Relaxed structures: Mg2Sn

Films of Mg2Sn with (111) faces were cut to different thicknesses. Each has the bulk's composition, and bare surfaces. The in-plane lattice was held at the bulk's, and all atoms relaxed.

The (111) surface of Mg2Sn (Fm-3m), 7.9 Å film, relaxed in r2SCAN (VASP):
6
Lattice="4.7856 0 0 -2.3928 4.1444 0 0 0 18.8909" pbc="T T F"
Mg 0 0 6.799
Sn 2.393 1.381 7.388
Mg 0 2.763 8.534
Mg 2.393 1.381 10.357
Sn 0 2.763 11.503
Mg 0 0 12.092

The (111) surface of Mg2Sn (Fm-3m), 11.8 Å film, relaxed in r2SCAN (VASP):
9
Lattice="4.7856 0 0 -2.3928 4.1444 0 0 0 22.8182" pbc="T T F"
Mg 0 0 6.804
Sn 2.393 1.381 7.409
Mg 0 2.763 8.508
Mg 2.393 1.381 10.405
Sn 0 2.763 11.409
Mg 0 0 12.413
Mg 0 2.763 14.311
Sn 0 0 15.409
Mg 2.393 1.381 16.014

The (111) surface of Mg2Sn (Fm-3m), 15.7 Å film, relaxed in r2SCAN (VASP):
12
Lattice="4.7856 0 0 -2.3928 4.1444 0 0 0 26.7454" pbc="T T F"
Mg 0 0 6.82
Sn 2.393 1.381 7.424
Mg 0 2.763 8.526
Mg 2.393 1.381 10.416
Sn 0 2.763 11.428
Mg 0 0 12.39
Mg 0 2.763 14.355
Sn 0 0 15.317
Mg 2.393 1.381 16.329
Mg 0 0 18.219
Sn 2.393 1.381 19.321
Mg 0 2.763 19.926
